Relaxed structures: Y2AuCuGe2

In Y2AuCuGe2, every Y atom was replaced by Sc, La or Lu. Each began in the structure of Y2AuCuGe2, and the atoms and the lattice relaxed within its symmetry.

Y2AuCuGe2 (P3m1), relaxed in vdW-DF3-opt2 (Quantum ESPRESSO):
{"group": "P3m1", "cell": {"a": 4.35, "c": 7.173}, "sites": [["Au", "1c", "2/3", "1/3", 0.7088], ["Cu", "1b", "1/3", "2/3", 0.208], ["Ge", "1b", "1/3", "2/3", 0.795], ["Ge", "1c", "2/3", "1/3", 0.2737], ["Y", "1a", 0, 0, 0.0019], ["Y", "1a", 0, 0, 0.4934]]}

Y2AuCuGe2 (P3m1), relaxed in AM05 (VASP):
{"group": "P3m1", "cell": {"a": 4.338, "c": 7.114}, "sites": [["Au", "1c", "2/3", "1/3", 0.7094], ["Cu", "1b", "1/3", "2/3", 0.2078], ["Ge", "1b", "1/3", "2/3", 0.7932], ["Ge", "1c", "2/3", "1/3", 0.2735], ["Y", "1a", 0, 0, 0.0024], ["Y", "1a", 0, 0, 0.4945]]}

Y2AuCuGe2 (P3m1), relaxed in r2SCAN (our DFT code):
{"group": "P3m1", "cell": {"a": 4.342, "c": 7.326}, "sites": [["Au", "1c", "2/3", "1/3", 0.7125], ["Cu", "1b", "1/3", "2/3", 0.2111], ["Ge", "1b", "1/3", "2/3", 0.7911], ["Ge", "1c", "2/3", "1/3", 0.2718], ["Y", "1a", 0, 0, 0.0012], ["Y", "1a", 0, 0, 0.4931]]}

Sc2AuCuGe2 (P3m1), relaxed in vdW-DF3-opt2 (Quantum ESPRESSO):
{"group": "P3m1", "cell": {"a": 4.238, "c": 6.686}, "sites": [["Au", "1c", "2/3", "1/3", 0.6926], ["Cu", "1b", "1/3", "2/3", 0.1983], ["Ge", "1b", "1/3", "2/3", 0.8084], ["Ge", "1c", "2/3", "1/3", 0.2778], ["Sc", "1a", 0, 0, 0.0074], ["Sc", "1a", 0, 0, 0.4962]]}

Sc2AuCuGe2 (P3m1), relaxed in AM05 (VASP):
{"group": "P3m1", "cell": {"a": 4.232, "c": 6.625}, "sites": [["Au", "1c", "2/3", "1/3", 0.6944], ["Cu", "1b", "1/3", "2/3", 0.1992], ["Ge", "1b", "1/3", "2/3", 0.8048], ["Ge", "1c", "2/3", "1/3", 0.2775], ["Sc", "1a", 0, 0, 0.0076], ["Sc", "1a", 0, 0, 0.4972]]}

Sc2AuCuGe2 (P3m1), relaxed in r2SCAN (our DFT code):
{"group": "P3m1", "cell": {"a": 4.241, "c": 6.752}, "sites": [["Au", "1c", "2/3", "1/3", 0.6917], ["Cu", "1b", "1/3", "2/3", 0.1951], ["Ge", "1b", "1/3", "2/3", 0.808], ["Ge", "1c", "2/3", "1/3", 0.2803], ["Sc", "1a", 0, 0, 0.0085], ["Sc", "1a", 0, 0, 0.4972]]}

La2AuCuGe2 (P3m1), relaxed in AM05 (VASP):
{"group": "P3m1", "cell": {"a": 4.405, "c": 7.915}, "sites": [["Au", "1c", "2/3", "1/3", 0.7299], ["Cu", "1b", "1/3", "2/3", 0.2321], ["Ge", "1b", "1/3", "2/3", 0.7713], ["Ge", "1c", "2/3", "1/3", 0.2598], ["La", "1a", 0, 0, 0.4903], ["La", "1a", 0, 0, 0.9973]]}

La2AuCuGe2 (P3m1), relaxed in r2SCAN (our DFT code):
{"group": "P3m1", "cell": {"a": 4.409, "c": 8.223}, "sites": [["Au", "1c", "2/3", "1/3", 0.7353], ["Cu", "1b", "1/3", "2/3", 0.2399], ["Ge", "1b", "1/3", "2/3", 0.7624], ["Ge", "1c", "2/3", "1/3", 0.2531], ["La", "1a", 0, 0, 0.4912], ["La", "1a", 0, 0, 0.9987]]}

Lu2AuCuGe2 (P3m1), relaxed in AM05 (VASP):
{"group": "P3m1", "cell": {"a": 4.304, "c": 6.891}, "sites": [["Au", "1c", "2/3", "1/3", 0.7014], ["Cu", "1b", "1/3", "2/3", 0.2013], ["Ge", "1b", "1/3", "2/3", 0.8002], ["Ge", "1c", "2/3", "1/3", 0.276], ["Lu", "1a", 0, 0, 0.0055], ["Lu", "1a", 0, 0, 0.4964]]}

Lu2AuCuGe2 (P3m1), relaxed in r2SCAN (our DFT code):
{"group": "P3m1", "cell": {"a": 4.314, "c": 7.014}, "sites": [["Au", "1c", "2/3", "1/3", 0.6999], ["Cu", "1b", "1/3", "2/3", 0.1981], ["Ge", "1b", "1/3", "2/3", 0.8026], ["Ge", "1c", "2/3", "1/3", 0.2779], ["Lu", "1a", 0, 0, 0.0058], ["Lu", "1a", 0, 0, 0.4963]]}

Lu2AuCuGe2 (P3m1), held on the lattice of Y2AuCuGe2, relaxed in PBEsol (our DFT code):
{"group": "P3m1", "cell": {"a": 4.331, "c": 7.131}, "sites": [["Au", "1c", "2/3", "1/3", 0.7004], ["Cu", "1b", "1/3", "2/3", 0.2002], ["Ge", "1b", "1/3", "2/3", 0.8015], ["Ge", "1c", "2/3", "1/3", 0.2764], ["Lu", "1a", 0, 0, 0.0055], ["Lu", "1a", 0, 0, 0.4967]]}

Lu2AuCuGe2 (P3m1), held on the lattice of Y2AuCuGe2, relaxed in AM05 (VASP):
{"group": "P3m1", "cell": {"a": 4.338, "c": 7.114}, "sites": [["Au", "1c", "2/3", "1/3", 0.7015], ["Cu", "1b", "1/3", "2/3", 0.2017], ["Ge", "1b", "1/3", "2/3", 0.7999], ["Ge", "1c", "2/3", "1/3", 0.276], ["Lu", "1a", 0, 0, 0.005], ["Lu", "1a", 0, 0, 0.4966]]}

Lu2AuCuGe2 (P3m1), held on the lattice of Y2AuCuGe2, relaxed in r2SCAN (our DFT code):
{"group": "P3m1", "cell": {"a": 4.341, "c": 7.331}, "sites": [["Au", "1c", "2/3", "1/3", 0.7011], ["Cu", "1b", "1/3", "2/3", 0.2012], ["Ge", "1b", "1/3", "2/3", 0.8011], ["Ge", "1c", "2/3", "1/3", 0.2764], ["Lu", "1a", 0, 0, 0.0048], ["Lu", "1a", 0, 0, 0.4961]]}
